Relaxed structures: K2ReBr6

Biaxial strain was applied to K2ReBr6 in the (111) plane. Positive strain is tensile. The atoms and the rest of the lattice relaxed, so that the only stress is the imposed one.

K2ReBr6 (Fm-3m), -2% biaxial strain in the (111) plane, spin-polarized, not the ground state, relaxed in PBE (Quantum ESPRESSO):
{"group": "R-3m", "cell": {"a": 7.378, "c": 18.703}, "sites": [["Br", "18h", 0.0115, 0.5057, 0.7453], ["K", "6c", 0, 0, 0.2499], ["Re", "3a", 0, 0, 0]]}

K2ReBr6 (Fm-3m), -1% biaxial strain in the (111) plane, spin-polarized, not the ground state, relaxed in PBE (Quantum ESPRESSO):
{"group": "R-3m", "cell": {"a": 7.454, "c": 18.572}, "sites": [["Br", "18h", 0.0139, 0.5069, 0.7456], ["K", "6c", 0, 0, 0.25], ["Re", "3a", 0, 0, 0]]}

K2ReBr6 (Fm-3m), +1% biaxial strain in the (111) plane, spin-polarized, not the ground state, relaxed in PBE (Quantum ESPRESSO):
{"group": "R-3m", "cell": {"a": 7.604, "c": 18.314}, "sites": [["Br", "18h", 0.0189, 0.5094, 0.7463], ["K", "6c", 0, 0, 0.2498], ["Re", "3a", 0, 0, 0]]}

K2ReBr6 (Fm-3m), +2% biaxial strain in the (111) plane, spin-polarized, not the ground state, relaxed in PBE (Quantum ESPRESSO):
{"group": "R-3m", "cell": {"a": 7.68, "c": 18.188}, "sites": [["Br", "18h", 0.0215, 0.5107, 0.7467], ["K", "6c", 0, 0, 0.2497], ["Re", "3a", 0, 0, 0]]}

K2ReBr6 (Fm-3m), +2% biaxial strain in the (111) plane, other dimensions held, spin-polarized, not the ground state, relaxed in PBE (Quantum ESPRESSO):
{"group": "R-3m", "cell": {"a": 7.68, "c": 18.442}, "sites": [["Br", "18h", 0.0217, 0.5108, 0.7458], ["K", "6c", 0, 0, 0.2494], ["Re", "3a", 0, 0, 0]]}
